Relaxed structures: InGaSSe

In a sheet of InGaSSe, one Ga atom in 9 was replaced by Zn or Ge. All runs used one cell of 36 atoms, in which the atoms and the in-plane lattice relaxed.

Zn substituting for Ga in a sheet of InGaSSe, 1 in 9, spin-polarized, relaxed in PBE (GPAW):
36
Lattice="11.5822 0 0 -5.7911 10.0305 0 0 0 18.0308" pbc="T T F"
Se 3.861 2.229 6.475
Se 7.721 2.229 6.475
Se -1.923 5.577 6.46
Se 1.923 5.577 6.46
Se 5.791 5.572 6.475
Se 0 8.908 6.46
Se 0 2.222 6.577
Se -3.867 8.919 6.577
Se 3.867 8.919 6.577
In 3.901 0.015 7.887
In 7.681 0.015 7.887
In 5.791 3.344 7.869
In 1.963 3.371 7.887
In 9.619 3.371 7.887
In 3.853 6.644 7.887
In 7.729 6.644 7.887
In 0 6.687 7.87
In 0 0 7.978
Ga 5.791 3.344 10.52
Ga -1.941 3.366 10.524
Ga 1.941 3.366 10.524
Ga -3.846 6.667 10.524
Ga 0 6.687 10.524
Ga 3.846 6.667 10.524
Ga -1.905 10.028 10.524
Ga 1.905 10.028 10.524
Zn 0 0 10.81
S 3.864 2.231 11.519
S 7.718 2.231 11.519
S 0 2.284 11.462
S -1.924 5.576 11.535
S 1.924 5.576 11.535
S 5.791 5.569 11.519
S -3.813 8.889 11.462
S 0 8.909 11.535
S 3.813 8.889 11.462

Ge substituting for Ga in a sheet of InGaSSe, 1 in 9, spin-polarized, relaxed in PBE (GPAW):
36
Lattice="11.6111 0 0 -5.8055 10.0555 0 0 0 18.0308" pbc="T T F"
Se 0 2.245 6.51
Se 3.871 2.235 6.491
Se 7.741 2.235 6.491
Se -1.934 5.587 6.497
Se 1.934 5.587 6.497
Se 5.806 5.586 6.491
Se -3.861 8.933 6.51
Se 0 8.937 6.497
Se 3.861 8.933 6.51
In 0 0 7.878
In 3.879 0.008 7.885
In 7.732 0.008 7.885
In 1.946 3.355 7.885
In 5.806 3.352 7.878
In 9.665 3.355 7.885
In 0 6.704 7.883
In 3.873 6.693 7.885
In 7.738 6.693 7.885
Ga -1.949 3.379 10.527
Ga 1.949 3.379 10.527
Ga 5.806 3.352 10.527
Ga -3.853 6.678 10.527
Ga 0 6.704 10.53
Ga 3.853 6.678 10.527
Ga -1.904 10.054 10.527
Ga 1.904 10.054 10.527
Ge 0 0 10.667
S 3.872 2.236 11.522
S 7.739 2.236 11.522
S 0 2.328 11.54
S -1.932 5.588 11.534
S 1.932 5.588 11.534
S 5.806 5.584 11.522
S -3.789 8.891 11.54
S 0 8.934 11.534
S 3.789 8.891 11.54
